Hexagonal Ni3AuAl2 from first principles

This crystal was modelled from Ni3AuIn2 (P6/mmm; itself made from NiIn by substitution) by replacing In by Al.

The geometry is from r2SCAN (VASP, 500 eV cutoff) under symmetry constraints. Single-point runs followed with RPA@r2SCAN (VASP). Values from the machine-learned potential PET-OMat-S follow a separate relaxation.

Computing times, on virtual CPUs of a shared Intel Xeon server
Method | k-points | One run
r2SCAN (VASP) | 8×8×8 | not given
RPA@r2SCAN (VASP) | n/a | not given
PET-OMat-S | n/a | under 1 s on 1 CPU
PBEsol+DMFT (w2dynamics) | 14×12×12 | 5.6 min on 8 CPUs
One run is the wall time to compute the 6-atom cell from scratch, at fixed geometry with those k-points, plus any analysis of its bands, orbitals and charges, which differs between methods. The RPA's time for a cell covers about twenty starts of its program, on the primitive cell and several k-meshes, which count as one run. DMFT's k-points and times are for primitive cells, which can have fewer atoms, and one run covers its bands and all the iterations of its loop.

A machine-learned potential finds that this structure, once disturbed, distorts and gains at least 20 meV per atom. The properties listed below are for a state with no moment on Ni. The RPA's numerical error is about 5 meV per atom in a crystal with a clear gap and 15 in one without, or at times three times that, so it doesn't resolve smaller differences. Its formation energies count from magnetic elements whose own energies can be 0.1 to 0.2 eV per atom off. The density of states is a broadened average over interpolated bands, and can be 20% or more from the value at the Fermi level itself.

{"space_group": "P6/mmm (No. 191)", "abc_angstrom": [5.048, 5.048, 3.923], "angles": [90, 90, 120], "sites": [["Ni", "3f", 0, 0.5, 0], ["Al", "2d", 0.3333, 0.6667, 0.5], ["Au", "1a", 0, 0, 0]]}

At 0 K, PET-OMat-S finds it unstable, with imaginary vibration at the zone centre (down to 26i cm⁻¹).

Property | Method and value
Formation energy (eV/atom) | r2SCAN gives −0.218, RPA@r2SCAN gives −0.160, PET-OMat-S gives −0.248
Volume per atom (Å³) | r2SCAN gives 14.43, PET-OMat-S gives 14.78
Bulk modulus (GPa) | PET-OMat-S gives 127
Density of states at E_F (states/eV per atom) | r2SCAN gives 0.64

It has no band gap in r2SCAN, and the states at the Fermi level are mainly Ni d. Dynamical mean-field theory (PBEsol+DMFT in w2dynamics; U = 8.5 eV and J = 0.93 eV on Ni d) describes the paramagnet at 600 K. Such results depend on U and J. The paramagnet is a Fermi liquid. It has a mass enhancement of 1.3 and no large unscreened d moment.